Relaxed structures: Fe3Si

In Fe3Si, one Fe atom in 24 (next to 4 Fe and 4 Si) was replaced by As or Pb. All runs used one cell of 32 atoms, in which the atoms and the lattice relaxed.

Fe3Si (Fm-3m), spin-polarized, relaxed in HSEsol:
{"group": "Fm-3m", "cell": {"a": 5.666}, "sites": [["Fe", "4a", 0, 0, 0], ["Fe", "8c", 0.25, 0.25, 0.25], ["Si", "4b", 0, 0, 0.5]]}

As substituting for Fe (next to 4 Fe and 4 Si) in Fe3Si (Fm-3m), 1 in 24, spin-polarized, relaxed in r2SCAN:
{"group": "F-43m", "cell": {"a": 11.351}, "sites": [["As", "4a", 0, 0, 0], ["Fe", "4b", 0, 0, 0.5], ["Fe", "4c", 0.25, 0.25, 0.25], ["Fe", "4d", 0.25, 0.25, 0.75], ["Fe", "16e", 0.1238, 0.1238, 0.6238], ["Fe", "16e", 0.1279, 0.1279, 0.1279], ["Fe", "24f", 0, 0, 0.2479], ["Fe", "24g", 0.0001, 0.25, 0.25], ["Si", "16e", 0.1228, 0.1228, 0.3772], ["Si", "16e", 0.1355, 0.1355, 0.8645]]}

As substituting for Fe (next to 4 Fe and 4 Si) in Fe3Si (Fm-3m), 1 in 24, spin-polarized, relaxed in PBEsol:
{"group": "F-43m", "cell": {"a": 11.126}, "sites": [["As", "4a", 0, 0, 0], ["Fe", "4b", 0, 0, 0.5], ["Fe", "4c", 0.25, 0.25, 0.25], ["Fe", "4d", 0.25, 0.25, 0.75], ["Fe", "16e", 0.1231, 0.1231, 0.6231], ["Fe", "16e", 0.1256, 0.1256, 0.1256], ["Fe", "24f", 0, 0, 0.2469], ["Fe", "24g", 0.0001, 0.25, 0.75], ["Si", "16e", 0.1253, 0.1253, 0.3747], ["Si", "16e", 0.1338, 0.1338, 0.8662]]}

As substituting for Fe (next to 4 Fe and 4 Si) in Fe3Si (Fm-3m), 1 in 24, spin-polarized, relaxed in HSE06:
{"group": "F-43m", "cell": {"a": 11.536}, "sites": [["As", "4a", 0, 0, 0], ["Fe", "4b", 0, 0, 0.5], ["Fe", "4c", 0.25, 0.25, 0.25], ["Fe", "4d", 0.25, 0.25, 0.75], ["Fe", "16e", 0.1241, 0.1241, 0.6241], ["Fe", "16e", 0.1274, 0.1274, 0.1274], ["Fe", "24f", 0, 0, 0.246], ["Fe", "24g", 0.003, 0.25, 0.25], ["Si", "16e", 0.1169, 0.1169, 0.3831], ["Si", "16e", 0.1376, 0.1376, 0.8623]]}

As substituting for Fe (next to 4 Fe and 4 Si) in Fe3Si (Fm-3m), 1 in 24, spin-polarized, relaxed in HSEsol:
{"group": "F-43m", "cell": {"a": 11.402}, "sites": [["As", "4a", 0, 0, 0], ["Fe", "4b", 0, 0, 0.5], ["Fe", "4c", 0.25, 0.25, 0.25], ["Fe", "4d", 0.25, 0.25, 0.75], ["Fe", "16e", 0.124, 0.124, 0.624], ["Fe", "16e", 0.1273, 0.1273, 0.1273], ["Fe", "24f", 0, 0, 0.246], ["Fe", "24g", 0.0025, 0.25, 0.25], ["Si", "16e", 0.1177, 0.1177, 0.3823], ["Si", "16e", 0.1375, 0.1375, 0.8625]]}

Pb substituting for Fe (next to 4 Fe and 4 Si) in Fe3Si (Fm-3m), 1 in 24, spin-polarized, relaxed in r2SCAN:
{"group": "F-43m", "cell": {"a": 11.45}, "sites": [["Fe", "4b", 0, 0, 0.5], ["Fe", "4c", 0.25, 0.25, 0.25], ["Fe", "4d", 0.25, 0.25, 0.75], ["Fe", "16e", 0.1235, 0.1235, 0.6235], ["Fe", "16e", 0.1323, 0.1323, 0.1323], ["Fe", "24f", 0, 0, 0.2492], ["Fe", "24g", 0, 0.25, 0.75], ["Pb", "4a", 0, 0, 0], ["Si", "16e", 0.1229, 0.1229, 0.3771], ["Si", "16e", 0.1386, 0.1386, 0.8614]]}

Pb substituting for Fe (next to 4 Fe and 4 Si) in Fe3Si (Fm-3m), 1 in 24, spin-polarized, relaxed in PBEsol:
{"group": "F-43m", "cell": {"a": 11.222}, "sites": [["Fe", "4b", 0, 0, 0.5], ["Fe", "4c", 0.25, 0.25, 0.25], ["Fe", "4d", 0.25, 0.25, 0.75], ["Fe", "16e", 0.1228, 0.1228, 0.6228], ["Fe", "16e", 0.1318, 0.1318, 0.1318], ["Fe", "24f", 0, 0, 0.2486], ["Fe", "24g", 0.001, 0.25, 0.75], ["Pb", "4a", 0, 0, 0], ["Si", "16e", 0.1242, 0.1242, 0.3758], ["Si", "16e", 0.1368, 0.1368, 0.8632]]}

Pb substituting for Fe (next to 4 Fe and 4 Si) in Fe3Si (Fm-3m), 1 in 24, spin-polarized, relaxed in HSEsol:
{"group": "F-43m", "cell": {"a": 11.479}, "sites": [["Fe", "4b", 0, 0, 0.5], ["Fe", "4c", 0.25, 0.25, 0.25], ["Fe", "4d", 0.25, 0.25, 0.75], ["Fe", "16e", 0.1238, 0.1238, 0.6238], ["Fe", "16e", 0.1319, 0.1319, 0.1319], ["Fe", "24f", 0, 0, 0.2479], ["Fe", "24g", 0.0019, 0.25, 0.25], ["Pb", "4a", 0, 0, 0], ["Si", "16e", 0.1179, 0.1179, 0.3821], ["Si", "16e", 0.1399, 0.1399, 0.8601]]}
